Relaxed structures: Sc2FeRu3C2P2

Biaxial strain was applied to Sc2FeRu3C2P2 in the (100) plane. Positive strain is tensile. Indices refer to the conventional cell of the ordered crystal (Cm). The atoms and the rest of the lattice relaxed, so that the only stress is the imposed one.

Sc2FeRu3C2P2 (Cm), -1.6% biaxial strain in the (100) plane, relaxed in r2SCAN (VASP):
{"group": "Cm", "cell": {"a": 11.162, "b": 3.511, "c": 6.659, "beta": 90.61}, "sites": [["C", "2a", 0.0076, 0, 0.5007], ["C", "2a", 0.4968, 0.5, 0.001], ["Fe", "2a", 0.1626, 0, 0.5483], ["P", "2a", 0.2297, 0.5, 0.7406], ["P", "2a", 0.2598, 0, 0.257], ["Ru", "2a", 0.1585, 0, 0.9449], ["Ru", "2a", 0.3349, 0.5, 0.0491], ["Ru", "2a", 0.3403, 0.5, 0.4542], ["Sc", "2a", 0.0411, 0.5, 0.2576], ["Sc", "2a", 0.4687, 0, 0.7466]]}

Sc2FeRu3C2P2 (Cm), -1.6% biaxial strain in the (100) plane, relaxed in PBEsol (VASP):
{"group": "Cm", "cell": {"a": 11.128, "b": 3.482, "c": 6.629, "beta": 90.69}, "sites": [["C", "2a", 0.0078, 0, 0.5007], ["C", "2a", 0.4966, 0.5, 0.0014], ["Fe", "2a", 0.1632, 0, 0.5489], ["P", "2a", 0.2297, 0.5, 0.7404], ["P", "2a", 0.2594, 0, 0.2566], ["Ru", "2a", 0.1582, 0, 0.9445], ["Ru", "2a", 0.3345, 0.5, 0.0494], ["Ru", "2a", 0.3407, 0.5, 0.4538], ["Sc", "2a", 0.0412, 0.5, 0.2576], ["Sc", "2a", 0.4686, 0, 0.7466]]}

Sc2FeRu3C2P2 (Cm), -0.8% biaxial strain in the (100) plane, relaxed in r2SCAN (VASP):
{"group": "Cm", "cell": {"a": 11.062, "b": 3.539, "c": 6.713, "beta": 90.62}, "sites": [["C", "2a", 0.0076, 0, 0.5008], ["C", "2a", 0.4969, 0.5, 0.0004], ["Fe", "2a", 0.1634, 0, 0.549], ["P", "2a", 0.2296, 0.5, 0.7408], ["P", "2a", 0.2605, 0, 0.2571], ["Ru", "2a", 0.1594, 0, 0.9438], ["Ru", "2a", 0.3342, 0.5, 0.0505], ["Ru", "2a", 0.3395, 0.5, 0.4535], ["Sc", "2a", 0.0419, 0.5, 0.2578], ["Sc", "2a", 0.4671, 0, 0.7465]]}

Sc2FeRu3C2P2 (Cm), -0.8% biaxial strain in the (100) plane, relaxed in PBEsol (VASP):
{"group": "Cm", "cell": {"a": 11.022, "b": 3.51, "c": 6.683, "beta": 90.72}, "sites": [["C", "2a", 0.0078, 0, 0.5009], ["C", "2a", 0.4966, 0.5, 0.0007], ["Fe", "2a", 0.1642, 0, 0.5497], ["P", "2a", 0.2296, 0.5, 0.7405], ["P", "2a", 0.2601, 0, 0.2566], ["Ru", "2a", 0.1591, 0, 0.9433], ["Ru", "2a", 0.3338, 0.5, 0.0509], ["Ru", "2a", 0.3398, 0.5, 0.453], ["Sc", "2a", 0.0422, 0.5, 0.2578], ["Sc", "2a", 0.4668, 0, 0.7465]]}

Sc2FeRu3C2P2 (Cm), +0.8% biaxial strain in the (100) plane, relaxed in r2SCAN (VASP):
{"group": "Cm", "cell": {"a": 10.883, "b": 3.596, "c": 6.821, "beta": 90.68}, "sites": [["C", "2a", 0.0074, 0, 0.5011], ["C", "2a", 0.4971, 0.5, 0.9993], ["Fe", "2a", 0.1649, 0, 0.55], ["P", "2a", 0.2295, 0.5, 0.7412], ["P", "2a", 0.2619, 0, 0.2571], ["Ru", "2a", 0.1612, 0, 0.9418], ["Ru", "2a", 0.3331, 0.5, 0.0528], ["Ru", "2a", 0.3377, 0.5, 0.4524], ["Sc", "2a", 0.0427, 0.5, 0.2582], ["Sc", "2a", 0.4645, 0, 0.7461]]}

Sc2FeRu3C2P2 (Cm), +0.8% biaxial strain in the (100) plane, relaxed in PBEsol (VASP):
{"group": "Cm", "cell": {"a": 10.835, "b": 3.567, "c": 6.791, "beta": 90.78}, "sites": [["C", "2a", 0.0078, 0, 0.5012], ["C", "2a", 0.4969, 0.5, 0.9995], ["Fe", "2a", 0.1658, 0, 0.5509], ["P", "2a", 0.2294, 0.5, 0.7409], ["P", "2a", 0.2615, 0, 0.2566], ["Ru", "2a", 0.161, 0, 0.9412], ["Ru", "2a", 0.3325, 0.5, 0.0535], ["Ru", "2a", 0.338, 0.5, 0.4518], ["Sc", "2a", 0.0432, 0.5, 0.2582], ["Sc", "2a", 0.4639, 0, 0.7462]]}

Sc2FeRu3C2P2 (Cm), +1.6% biaxial strain in the (100) plane, relaxed in r2SCAN (VASP):
{"group": "Cm", "cell": {"a": 10.801, "b": 3.625, "c": 6.876, "beta": 90.69}, "sites": [["C", "2a", 0.0073, 0, 0.5012], ["C", "2a", 0.4973, 0.5, 0.9989], ["Fe", "2a", 0.1655, 0, 0.5504], ["P", "2a", 0.2294, 0.5, 0.7414], ["P", "2a", 0.2626, 0, 0.2571], ["Ru", "2a", 0.162, 0, 0.9408], ["Ru", "2a", 0.3326, 0.5, 0.0539], ["Ru", "2a", 0.3368, 0.5, 0.4521], ["Sc", "2a", 0.0429, 0.5, 0.2584], ["Sc", "2a", 0.4636, 0, 0.746]]}

Sc2FeRu3C2P2 (Cm), +1.6% biaxial strain in the (100) plane, relaxed in PBEsol (VASP):
{"group": "Cm", "cell": {"a": 10.751, "b": 3.595, "c": 6.845, "beta": 90.8}, "sites": [["C", "2a", 0.0077, 0, 0.5013], ["C", "2a", 0.497, 0.5, 0.999], ["Fe", "2a", 0.1665, 0, 0.5514], ["P", "2a", 0.2293, 0.5, 0.7411], ["P", "2a", 0.2622, 0, 0.2566], ["Ru", "2a", 0.1619, 0, 0.9402], ["Ru", "2a", 0.332, 0.5, 0.0546], ["Ru", "2a", 0.3371, 0.5, 0.4513], ["Sc", "2a", 0.0434, 0.5, 0.2583], ["Sc", "2a", 0.4628, 0, 0.7461]]}

Sc2FeRu3C2P2 (Cm), +1.6% biaxial strain in the (100) plane, other dimensions held, relaxed in r2SCAN (VASP):
{"group": "Cm", "cell": {"a": 10.969, "b": 3.625, "c": 6.876, "beta": 90.67}, "sites": [["C", "2a", 0.0069, 0, 0.5009], ["C", "2a", 0.4973, 0.5, 0.9991], ["Fe", "2a", 0.1639, 0, 0.5495], ["P", "2a", 0.2296, 0.5, 0.7416], ["P", "2a", 0.2621, 0, 0.2571], ["Ru", "2a", 0.161, 0, 0.9423], ["Ru", "2a", 0.3338, 0.5, 0.0524], ["Ru", "2a", 0.3377, 0.5, 0.4526], ["Sc", "2a", 0.0421, 0.5, 0.2585], ["Sc", "2a", 0.4654, 0, 0.7461]]}

Sc2FeRu3C2P2 (Cm), +1.6% biaxial strain in the (100) plane, other dimensions held, relaxed in PBEsol (VASP):
{"group": "Cm", "cell": {"a": 10.925, "b": 3.595, "c": 6.845, "beta": 90.78}, "sites": [["C", "2a", 0.0072, 0, 0.501], ["C", "2a", 0.497, 0.5, 0.9993], ["Fe", "2a", 0.1649, 0, 0.5505], ["P", "2a", 0.2295, 0.5, 0.7413], ["P", "2a", 0.2619, 0, 0.2566], ["Ru", "2a", 0.1608, 0, 0.9418], ["Ru", "2a", 0.3332, 0.5, 0.053], ["Ru", "2a", 0.3379, 0.5, 0.4519], ["Sc", "2a", 0.0426, 0.5, 0.2585], ["Sc", "2a", 0.4649, 0, 0.7461]]}
